Computed properties of Ni4SnSi (P-6m2)

Ni4SnSi was derived from Ni4InSi (P-6m2; itself made from Ni2In by substitution) by replacing In by Sn.

Method
Structure relaxed by PBE in the program Quantum ESPRESSO. Relaxed separately: the machine-learned potential SevenNet-l3i5 and PBEsol (VASP).

Computing times, on virtual CPUs of a shared server
Method | k-points | One run
PBE (Quantum ESPRESSO) | 10×10×7 | 1.7 min on 4 CPUs
PBEsol (VASP) | 10×10×7 | not given
revTPSS (VASP) | 10×10×7 | not given
SevenNet-l3i5 | n/a | under 1 s on 1 CPU
One run is the wall time to compute the 6-atom cell from scratch, at fixed geometry with those k-points, plus any analysis of its bands, orbitals and charges, which differs between methods.

A machine-learned potential finds that this structure, once disturbed, distorts and gains at least 66 meV per atom. The density of states is a broadened average over interpolated bands, and can be 20% or more from the value at the Fermi level itself. The properties listed below are for a state with no moment on Ni.

Properties
Property | Method and value
Formation energy (eV/atom) | PBE gives −0.222, SevenNet-l3i5 gives −0.276, PBEsol gives −0.320
Volume per atom (Å³) | PBE gives 12.62, SevenNet-l3i5 gives 12.37, PBEsol gives 12.10
Bulk modulus (GPa) | SevenNet-l3i5 gives 178
Density of states at E_F (states/eV per atom) | PBE gives 0.61, PBEsol gives 0.57

It has no band gap in PBE, and the states at the Fermi level are mainly Ni d.

Stability
At 0 K, SevenNet-l3i5 finds it unstable, with imaginary vibration at the zone centre (down to 71i cm⁻¹).

Structure
The crystal is hexagonal (P-6m2). Its primitive cell in POSCAR format:
Ni4SnSi
1.0
4.1187 0 0
-2.0593 3.5669 0
0 0 5.1524
Si Ni Sn
1 4 1
Direct
0.3333 0.6667 0.5
0 0 0.2617
0 0 0.7383
0.6667 0.3333 0.5
0.3333 0.6667 0
0.6667 0.3333 0